Relaxed structures: Ni3CuSn3

Films of Ni3CuSn3 with (010) faces were cut to different thicknesses. Each has the bulk's composition, and bare surfaces. Indices refer to the conventional cell of the ordered crystal (Cm). The in-plane lattice was held at the bulk's, and all atoms relaxed.

The (010) surface of Ni3CuSn3 (Cm), 4.0 Å film, relaxed in r2SCAN:
14
Lattice="11.3778 0.0482 0 -0.349 4.9203 0 0 0 15.0177" pbc="T T F"
Sn 0.499 3.581 6.292
Sn 7.36 4.321 6.328
Sn 3.92 0.544 6.437
Cu 10.354 1.493 6.55
Ni 7.856 1.92 6.746
Ni 3.123 2.948 6.731
Ni 5.489 2.582 6.795
Ni 11.353 0.146 8.223
Ni 8.986 0.512 8.287
Ni 1.992 4.356 8.272
Cu 4.491 3.929 8.468
Sn 9.434 3.028 8.581
Sn 6.363 1.145 8.726
Sn 1.845 1.837 8.69

The (010) surface of Ni3CuSn3 (Cm), 4.0 Å film, relaxed in PBEsol:
14
Lattice="11.314 0.0035 0 -0.3663 4.9209 0 0 0 15.0177" pbc="T T F"
Sn 0.464 3.604 6.299
Sn 3.904 0.523 6.42
Sn 7.283 4.296 6.369
Cu 10.304 1.441 6.585
Ni 3.089 2.931 6.698
Ni 7.822 1.891 6.758
Ni 5.45 2.549 6.758
Ni 11.29 0.09 8.259
Ni 8.93 0.472 8.32
Ni 1.982 4.35 8.26
Cu 4.464 3.9 8.432
Sn 1.81 1.834 8.648
Sn 9.378 2.985 8.598
Sn 6.304 1.145 8.719

The (010) surface of Ni3CuSn3 (Cm), 4.0 Å film, relaxed in r2SCAN+rVV10:
14
Lattice="11.3224 0.0351 0 -0.3529 4.9092 0 0 0 15.0177" pbc="T T F"
Sn 0.478 3.579 6.303
Sn 7.327 4.31 6.326
Sn 3.914 0.531 6.428
Cu 10.3 1.463 6.553
Ni 7.822 1.912 6.749
Ni 3.095 2.932 6.719
Ni 5.458 2.578 6.779
Ni 11.296 0.141 8.238
Ni 8.933 0.495 8.299
Ni 1.984 4.349 8.268
Cu 4.463 3.9 8.464
Sn 9.398 3.003 8.59
Sn 6.315 1.142 8.715
Sn 1.842 1.838 8.691

The (010) surface of Ni3CuSn3 (Cm), 6.1 Å film, relaxed in r2SCAN:
21
Lattice="11.3778 0.0482 0 -0.349 4.9203 0 0 0 17.0354" pbc="T T F"
Sn 7.35 4.366 6.332
Sn 4.064 0.453 6.418
Ni 5.421 2.718 6.502
Sn 0.493 3.636 6.512
Cu 10.377 1.377 6.744
Ni 7.909 1.938 6.684
Ni 3.071 2.913 6.672
Ni 11.331 0.059 8.518
Ni 8.818 0.545 8.518
Sn 6.206 1.449 8.518
Sn 1.827 1.665 8.518
Sn 9.321 3.097 8.518
Cu 4.623 3.885 8.518
Ni 2.169 4.235 8.518
Cu 10.377 1.377 10.292
Ni 7.909 1.938 10.351
Ni 3.071 2.913 10.363
Ni 5.421 2.718 10.533
Sn 0.493 3.636 10.523
Sn 4.064 0.453 10.618
Sn 7.35 4.366 10.704

The (010) surface of Ni3CuSn3 (Cm), 6.1 Å film, relaxed in PBEsol:
21
Lattice="11.314 0.0035 0 -0.3663 4.9209 0 0 0 17.0354" pbc="T T F"
Sn 4.027 0.442 6.439
Sn 7.276 4.343 6.361
Ni 5.387 2.673 6.498
Sn 0.476 3.638 6.519
Ni 7.859 1.911 6.681
Ni 3.048 2.902 6.683
Cu 10.32 1.341 6.754
Ni 11.265 0.011 8.518
Ni 8.772 0.512 8.518
Sn 6.171 1.425 8.518
Sn 1.798 1.663 8.518
Sn 9.252 3.059 8.518
Cu 4.599 3.847 8.518
Ni 2.148 4.233 8.518
Cu 10.32 1.341 10.281
Ni 7.859 1.911 10.354
Ni 3.048 2.902 10.353
Ni 5.387 2.673 10.537
Sn 0.476 3.638 10.516
Sn 4.027 0.442 10.597
Sn 7.276 4.343 10.674

The (010) surface of Ni3CuSn3 (Cm), 6.1 Å film, relaxed in r2SCAN+rVV10:
21
Lattice="11.3224 0.0351 0 -0.3529 4.9092 0 0 0 17.0354" pbc="T T F"
Sn 7.319 4.348 6.333
Sn 4.04 0.448 6.424
Ni 5.392 2.705 6.507
Sn 0.478 3.64 6.505
Cu 10.33 1.351 6.736
Ni 7.873 1.924 6.685
Ni 3.046 2.903 6.672
Ni 11.274 0.047 8.518
Ni 8.777 0.526 8.518
Sn 6.177 1.434 8.518
Sn 1.81 1.668 8.518
Sn 9.28 3.068 8.518
Cu 4.596 3.866 8.518
Ni 2.149 4.228 8.518
Cu 10.33 1.351 10.299
Ni 7.873 1.924 10.35
Ni 3.046 2.903 10.363
Ni 5.392 2.705 10.529
Sn 0.478 3.64 10.53
Sn 4.04 0.448 10.612
Sn 7.319 4.348 10.703

The (010) surface of Ni3CuSn3 (Cm), 8.1 Å film, relaxed in r2SCAN:
28
Lattice="11.3778 0.0482 0 -0.349 4.9203 0 0 0 19.053" pbc="T T F"
Sn 7.347 4.357 6.331
Sn 4.105 0.457 6.438
Sn 0.519 3.698 6.418
Ni 5.422 2.74 6.548
Ni 3.07 2.954 6.638
Cu 10.389 1.402 6.663
Ni 7.939 1.938 6.682
Ni 11.283 0.126 8.447
Sn 1.816 1.718 8.45
Ni 8.839 0.488 8.501
Sn 6.27 1.424 8.53
Sn 9.409 3.005 8.541
Cu 4.543 3.79 8.584
Ni 2.115 4.247 8.552
Sn 3.895 0.521 10.512
Cu 10.406 1.354 10.469
Ni 7.978 1.811 10.501
Sn 0.407 3.86 10.523
Ni 5.42 2.562 10.606
Ni 2.976 2.924 10.552
Sn 7.33 4.202 10.603
Ni 8.933 0.518 12.415
Cu 4.526 3.838 12.39
Ni 2.075 4.374 12.371
Ni 11.285 0.304 12.505
Sn 6.383 1.262 12.636
Sn 9.62 2.941 12.615
Sn 1.833 1.873 12.722

The (010) surface of Ni3CuSn3 (Cm), 8.1 Å film, relaxed in PBEsol:
28
Lattice="11.314 0.0035 0 -0.3663 4.9209 0 0 0 19.053" pbc="T T F"
Sn 0.505 3.688 6.432
Sn 7.266 4.336 6.377
Sn 4.071 0.439 6.472
Ni 5.385 2.688 6.557
Cu 10.32 1.374 6.676
Ni 7.877 1.912 6.691
Ni 3.046 2.932 6.666
Ni 11.223 0.077 8.436
Ni 8.796 0.464 8.51
Sn 1.781 1.719 8.481
Sn 9.341 2.976 8.548
Ni 2.105 4.25 8.547
Sn 6.231 1.399 8.55
Cu 4.527 3.759 8.595
Sn 3.868 0.513 10.505
Cu 10.367 1.3 10.458
Ni 7.945 1.791 10.506
Ni 2.955 2.922 10.543
Sn 0.391 3.858 10.503
Ni 5.382 2.536 10.617
Sn 7.255 4.181 10.572
Ni 8.886 0.473 12.388
Cu 4.48 3.833 12.377
Ni 2.037 4.371 12.362
Ni 11.226 0.229 12.496
Sn 6.345 1.23 12.621
Sn 9.544 2.901 12.581
Sn 1.793 1.874 12.676

The (010) surface of Ni3CuSn3 (Cm), 8.1 Å film, relaxed in r2SCAN+rVV10:
28
Lattice="11.3224 0.0351 0 -0.3529 4.9092 0 0 0 19.053" pbc="T T F"
Sn 7.317 4.341 6.334
Sn 4.078 0.45 6.45
Sn 0.502 3.696 6.424
Ni 5.394 2.728 6.553
Ni 3.045 2.938 6.646
Cu 10.342 1.379 6.668
Ni 7.903 1.927 6.685
Ni 11.226 0.112 8.457
Ni 8.794 0.476 8.506
Sn 6.238 1.408 8.529
Sn 1.797 1.717 8.463
Sn 9.362 2.985 8.547
Cu 4.524 3.776 8.586
Ni 2.102 4.24 8.551
Sn 3.877 0.513 10.506
Cu 10.362 1.339 10.467
Ni 7.939 1.803 10.502
Ni 2.957 2.913 10.547
Sn 0.401 3.845 10.524
Ni 5.389 2.549 10.596
Sn 7.282 4.189 10.59
Ni 8.883 0.501 12.407
Cu 4.504 3.816 12.385
Ni 2.065 4.364 12.368
Ni 11.231 0.291 12.5
Sn 6.34 1.259 12.629
Sn 9.562 2.922 12.604
Sn 1.832 1.869 12.719

The (010) surface of Ni3CuSn3 (Cm), 10.1 Å film, relaxed in r2SCAN:
35
Lattice="11.3778 0.0482 0 -0.349 4.9203 0 0 0 21.0707" pbc="T T F"
Sn 7.398 4.363 6.323
Sn 4.095 0.487 6.385
Sn 0.484 3.682 6.403
Ni 5.429 2.767 6.52
Ni 3.069 2.97 6.611
Cu 10.401 1.386 6.668
Ni 7.952 1.945 6.653
Sn 1.832 1.724 8.434
Ni 11.303 0.123 8.473
Ni 8.848 0.489 8.487
Sn 6.278 1.441 8.487
Cu 4.54 3.838 8.53
Ni 2.118 4.257 8.496
Sn 9.44 2.986 8.557
Sn 3.936 0.443 10.535
Cu 10.345 1.231 10.535
Ni 7.958 1.835 10.535
Ni 5.369 2.637 10.535
Ni 2.951 2.886 10.535
Sn 0.482 3.878 10.535
Sn 7.316 4.25 10.535
Sn 9.44 2.986 12.514
Cu 4.54 3.838 12.541
Ni 11.303 0.123 12.598
Ni 8.848 0.489 12.584
Sn 6.278 1.441 12.583
Sn 1.832 1.724 12.637
Ni 2.118 4.257 12.575
Cu 10.401 1.386 14.402
Ni 7.952 1.945 14.417
Ni 3.069 2.97 14.459
Ni 5.429 2.767 14.551
Sn 4.095 0.487 14.686
Sn 0.484 3.682 14.667
Sn 7.398 4.363 14.748

The (010) surface of Ni3CuSn3 (Cm), 10.1 Å film, relaxed in PBEsol:
35
Lattice="11.314 0.0035 0 -0.3663 4.9209 0 0 0 21.0707" pbc="T T F"
Sn 4.057 0.471 6.428
Sn 0.464 3.685 6.427
Sn 7.324 4.335 6.376
Ni 5.391 2.721 6.537
Ni 3.041 2.951 6.644
Cu 10.338 1.351 6.692
Ni 7.899 1.914 6.673
Ni 11.24 0.074 8.482
Ni 8.807 0.46 8.51
Sn 6.239 1.41 8.509
Sn 1.793 1.726 8.471
Cu 4.514 3.809 8.547
Ni 2.1 4.26 8.505
Sn 9.374 2.953 8.576
Sn 3.906 0.443 10.535
Cu 10.311 1.192 10.535
Ni 7.921 1.803 10.535
Ni 5.331 2.602 10.535
Ni 2.935 2.893 10.535
Sn 0.461 3.867 10.535
Sn 7.241 4.221 10.535
Sn 9.374 2.953 12.494
Cu 4.514 3.809 12.524
Ni 11.24 0.074 12.589
Ni 8.807 0.46 12.561
Sn 6.239 1.41 12.562
Sn 1.793 1.726 12.6
Ni 2.1 4.26 12.566
Cu 10.338 1.351 14.378
Ni 7.899 1.914 14.398
Ni 3.041 2.951 14.427
Ni 5.391 2.721 14.534
Sn 4.057 0.471 14.643
Sn 0.464 3.685 14.644
Sn 7.324 4.335 14.695

The (010) surface of Ni3CuSn3 (Cm), 10.1 Å film, relaxed in r2SCAN+rVV10:
35
Lattice="11.3224 0.0351 0 -0.3529 4.9092 0 0 0 21.0707" pbc="T T F"
Sn 7.365 4.348 6.33
Sn 4.07 0.48 6.404
Sn 0.469 3.683 6.414
Ni 5.402 2.753 6.535
Ni 3.047 2.955 6.626
Cu 10.352 1.364 6.676
Ni 7.915 1.934 6.664
Ni 11.244 0.112 8.486
Ni 8.803 0.476 8.498
Sn 6.245 1.421 8.495
Sn 1.814 1.722 8.451
Cu 4.519 3.822 8.541
Ni 2.103 4.25 8.503
Sn 9.391 2.966 8.565
Sn 3.912 0.443 10.535
Cu 10.308 1.229 10.535
Ni 7.921 1.82 10.535
Ni 5.342 2.618 10.535
Ni 2.937 2.881 10.535
Sn 0.47 3.856 10.535
Sn 7.271 4.23 10.535
Sn 9.391 2.966 12.505
Cu 4.519 3.822 12.529
Ni 11.244 0.112 12.585
Ni 8.803 0.476 12.572
Sn 6.245 1.421 12.575
Sn 1.814 1.722 12.62
Ni 2.103 4.25 12.567
Cu 10.352 1.364 14.395
Ni 7.915 1.934 14.407
Ni 3.047 2.955 14.445
Ni 5.402 2.753 14.536
Sn 4.07 0.48 14.666
Sn 0.469 3.683 14.656
Sn 7.365 4.348 14.741
